Relaxed structures: TiO2

Biaxial strain was applied to TiO2 in the (010) plane. Positive strain is tensile. The atoms and the rest of the lattice relaxed, so that the only stress is the imposed one.

TiO2 (Pbcn), -2.4% biaxial strain in the (010) plane, relaxed in PBEsol (VASP):
{"group": "Pbcn", "cell": {"a": 4.432, "b": 5.642, "c": 4.769}, "sites": [["O", "8d", 0.233, 0.3847, 0.5827], ["Ti", "4c", 0, 0.3257, 0.25]]}

TiO2 (Pbcn), -1.2% biaxial strain in the (010) plane, relaxed in PBEsol (VASP):
{"group": "Pbcn", "cell": {"a": 4.487, "b": 5.568, "c": 4.827}, "sites": [["O", "8d", 0.2307, 0.3834, 0.5819], ["Ti", "4c", 0, 0.3254, 0.25]]}

TiO2 (Pbcn), +1.2% biaxial strain in the (010) plane, relaxed in PBEsol (VASP):
{"group": "Pbcn", "cell": {"a": 4.596, "b": 5.432, "c": 4.944}, "sites": [["O", "8d", 0.2259, 0.3801, 0.5809], ["Ti", "4c", 0, 0.3259, 0.25]]}

TiO2 (Pbcn), +2.4% biaxial strain in the (010) plane, relaxed in PBEsol (VASP):
{"group": "Pbcn", "cell": {"a": 4.65, "b": 5.371, "c": 5.003}, "sites": [["O", "8d", 0.2236, 0.3782, 0.5808], ["Ti", "4c", 0, 0.3267, 0.25]]}

TiO2 (Pbcn), +2.4% biaxial strain in the (010) plane, other dimensions held, relaxed in PBEsol (VASP):
{"group": "Pbcn", "cell": {"a": 4.65, "b": 5.498, "c": 5.003}, "sites": [["O", "8d", 0.2245, 0.3769, 0.5816], ["Ti", "4c", 0, 0.3261, 0.25]]}
